Relaxed structures: Ca4SnTe5

In Ca4SnTe5, every Ca atom was replaced by Mg, Zn, Sr or Cd. Each began in the structure of Ca4SnTe5, and the atoms and the lattice relaxed within its symmetry.

Ca4SnTe5 (I4/mmm), relaxed in HSE06:
{"group": "I4/mmm", "cell": {"a": 4.507, "c": 31.986}, "sites": [["Ca", "4e", 0, 0, 0.2003], ["Ca", "4e", 0, 0, 0.3999], ["Sn", "2a", 0, 0, 0], ["Te", "2b", 0, 0, 0.5], ["Te", "4e", 0, 0, 0.1], ["Te", "4e", 0, 0, 0.3]]}

Mg4SnTe5 (I4/mmm), relaxed in PBEsol:
{"group": "I4/mmm", "cell": {"a": 4.252, "c": 29.843}, "sites": [["Mg", "4e", 0, 0, 0.202], ["Mg", "4e", 0, 0, 0.3983], ["Sn", "2a", 0, 0, 0], ["Te", "2b", 0, 0, 0.5], ["Te", "4e", 0, 0, 0.1034], ["Te", "4e", 0, 0, 0.2997]]}

Mg4SnTe5 (I4/mmm), relaxed in HSE06:
{"group": "I4/mmm", "cell": {"a": 4.279, "c": 29.957}, "sites": [["Mg", "4e", 0, 0, 0.202], ["Mg", "4e", 0, 0, 0.3979], ["Sn", "2a", 0, 0, 0], ["Te", "2b", 0, 0, 0.5], ["Te", "4e", 0, 0, 0.1038], ["Te", "4e", 0, 0, 0.2996]]}

Zn4SnTe5 (I4/mmm), unstable to distortion according to a learned potential, relaxed in PBEsol:
{"group": "I4/mmm", "cell": {"a": 4.113, "c": 28.835}, "sites": [["Sn", "2a", 0, 0, 0], ["Te", "2b", 0, 0, 0.5], ["Te", "4e", 0, 0, 0.1044], ["Te", "4e", 0, 0, 0.299], ["Zn", "4e", 0, 0, 0.2029], ["Zn", "4e", 0, 0, 0.3953]]}

Zn4SnTe5 (I4/mmm), unstable to distortion according to a learned potential, relaxed in HSE06:
{"group": "I4/mmm", "cell": {"a": 4.153, "c": 29.364}, "sites": [["Sn", "2a", 0, 0, 0], ["Te", "2b", 0, 0, 0.5], ["Te", "4e", 0, 0, 0.1038], ["Te", "4e", 0, 0, 0.2988], ["Zn", "4e", 0, 0, 0.2023], ["Zn", "4e", 0, 0, 0.3932]]}

Sr4SnTe5 (I4/mmm), relaxed in PBEsol:
{"group": "I4/mmm", "cell": {"a": 4.628, "c": 32.836}, "sites": [["Sn", "2a", 0, 0, 0], ["Sr", "4e", 0, 0, 0.1994], ["Sr", "4e", 0, 0, 0.401], ["Te", "2b", 0, 0, 0.5], ["Te", "4e", 0, 0, 0.0978], ["Te", "4e", 0, 0, 0.3001]]}

Sr4SnTe5 (I4/mmm), relaxed in HSE06:
{"group": "I4/mmm", "cell": {"a": 4.688, "c": 33.264}, "sites": [["Sn", "2a", 0, 0, 0], ["Sr", "4e", 0, 0, 0.1994], ["Sr", "4e", 0, 0, 0.4012], ["Te", "2b", 0, 0, 0.5], ["Te", "4e", 0, 0, 0.0977], ["Te", "4e", 0, 0, 0.3002]]}

Cd4SnTe5 (I4/mmm), held on the lattice of Ca4SnTe5, relaxed in r2SCAN:
{"group": "I4/mmm", "cell": {"a": 4.51, "c": 32.007}, "sites": [["Cd", "4e", 0, 0, 0.2011], ["Cd", "4e", 0, 0, 0.3961], ["Sn", "2a", 0, 0, 0], ["Te", "2b", 0, 0, 0.5], ["Te", "4e", 0, 0, 0.1015], ["Te", "4e", 0, 0, 0.2995]]}

Cd4SnTe5 (I4/mmm), held on the lattice of Ca4SnTe5, relaxed in PBEsol:
{"group": "I4/mmm", "cell": {"a": 4.45, "c": 31.571}, "sites": [["Cd", "4e", 0, 0, 0.2013], ["Cd", "4e", 0, 0, 0.3966], ["Sn", "2a", 0, 0, 0], ["Te", "2b", 0, 0, 0.5], ["Te", "4e", 0, 0, 0.1011], ["Te", "4e", 0, 0, 0.2998]]}

Cd4SnTe5 (I4/mmm), held on the lattice of Ca4SnTe5, relaxed in HSE06:
{"group": "I4/mmm", "cell": {"a": 4.507, "c": 31.988}, "sites": [["Cd", "4e", 0, 0, 0.2008], ["Cd", "4e", 0, 0, 0.3962], ["Sn", "2a", 0, 0, 0], ["Te", "2b", 0, 0, 0.5], ["Te", "4e", 0, 0, 0.1017], ["Te", "4e", 0, 0, 0.2993]]}
